Relaxed structures: ZnO2

In ZnO2, a fraction x of the O atoms was replaced by Se. Every composition used one cell of 12 atoms with 8 of these sites, and the atoms and the lattice relaxed.

ZnO2 (Fm-3m), relaxed in mBEEF (VASP):
{"group": "Fm-3m", "cell": {"a": 4.923}, "sites": [["O", "8c", 0.25, 0.25, 0.25], ["Zn", "4a", 0, 0, 0]]}

Zn2SeO3 (Pn-3m), unstable to distortion according to a learned potential, relaxed in PBEsol (Quantum ESPRESSO):
{"group": "Pn-3m", "origin": 2, "cell": {"a": 5.28}, "sites": [["O", "6d", 0.25, 0.25, 0.75], ["Se", "2a", 0.25, 0.25, 0.25], ["Zn", "4c", 0, 0, 0.5]]}

Zn2SeO3 (Pn-3m), unstable to distortion according to a learned potential, relaxed in mBEEF (VASP):
{"group": "Pn-3m", "origin": 2, "cell": {"a": 5.313}, "sites": [["O", "6d", 0.25, 0.25, 0.75], ["Se", "2a", 0.25, 0.25, 0.25], ["Zn", "4c", 0, 0, 0.5]]}

Zn2SeO3 (Pn-3m), unstable to distortion according to a learned potential, relaxed in LDA (SIESTA):
{"group": "Pn-3m", "origin": 2, "cell": {"a": 5.261}, "sites": [["O", "6d", 0.25, 0.25, 0.75], ["Se", "2a", 0.25, 0.25, 0.25], ["Zn", "4c", 0, 0, 0.5]]}

Zn4Se5O3 (P-43m), unstable to distortion according to a learned potential, relaxed in PBEsol (Quantum ESPRESSO):
{"group": "P-43m", "cell": {"a": 5.827}, "sites": [["O", "3c", 0, 0.5, 0.5], ["Se", "1a", 0, 0, 0], ["Se", "1b", 0.5, 0.5, 0.5], ["Se", "3d", 0, 0, 0.5], ["Zn", "4e", 0.2701, 0.2701, 0.7299]]}

Zn4Se5O3 (P-43m), unstable to distortion according to a learned potential, relaxed in mBEEF (VASP):
{"group": "P-43m", "cell": {"a": 5.877}, "sites": [["O", "3c", 0, 0.5, 0.5], ["Se", "1a", 0, 0, 0], ["Se", "1b", 0.5, 0.5, 0.5], ["Se", "3d", 0, 0, 0.5], ["Zn", "4e", 0.2707, 0.2707, 0.7293]]}

Zn4Se5O3 (P-43m), unstable to distortion according to a learned potential, relaxed in LDA (SIESTA):
{"group": "P-43m", "cell": {"a": 5.819}, "sites": [["O", "3c", 0, 0.5, 0.5], ["Se", "1a", 0, 0, 0], ["Se", "1b", 0.5, 0.5, 0.5], ["Se", "3d", 0, 0, 0.5], ["Zn", "4e", 0.2706, 0.2706, 0.7294]]}

Zn2Se3O (Pn-3m), unstable to distortion according to a learned potential, relaxed in PBEsol (Quantum ESPRESSO):
{"group": "Pn-3m", "origin": 2, "cell": {"a": 5.981}, "sites": [["O", "2a", 0.25, 0.25, 0.25], ["Se", "6d", 0.25, 0.25, 0.75], ["Zn", "4b", 0, 0, 0]]}

Zn2Se3O (Pn-3m), unstable to distortion according to a learned potential, relaxed in mBEEF (VASP):
{"group": "Pn-3m", "origin": 2, "cell": {"a": 6.032}, "sites": [["O", "2a", 0.25, 0.25, 0.25], ["Se", "6d", 0.25, 0.25, 0.75], ["Zn", "4b", 0, 0, 0]]}

Zn2Se3O (Pn-3m), unstable to distortion according to a learned potential, relaxed in LDA (SIESTA):
{"group": "Pn-3m", "origin": 2, "cell": {"a": 5.988}, "sites": [["O", "2a", 0.25, 0.25, 0.25], ["Se", "6d", 0.25, 0.25, 0.75], ["Zn", "4b", 0, 0, 0]]}

ZnSe2 (Fm-3m), relaxed in r2SCAN (VASP):
{"group": "Fm-3m", "cell": {"a": 6.358}, "sites": [["Se", "8c", 0.25, 0.25, 0.25], ["Zn", "4a", 0, 0, 0]]}

ZnSe2 (Fm-3m), relaxed in PBEsol (Quantum ESPRESSO):
{"group": "Fm-3m", "cell": {"a": 6.286}, "sites": [["Se", "8c", 0.25, 0.25, 0.25], ["Zn", "4a", 0, 0, 0]]}

ZnSe2 (Fm-3m), relaxed in mBEEF (VASP):
{"group": "Fm-3m", "cell": {"a": 6.326}, "sites": [["Se", "8c", 0.25, 0.25, 0.25], ["Zn", "4a", 0, 0, 0]]}

ZnSe2 (Fm-3m), relaxed in LDA (SIESTA):
{"group": "Fm-3m", "cell": {"a": 6.296}, "sites": [["Se", "8c", 0.25, 0.25, 0.25], ["Zn", "4a", 0, 0, 0]]}
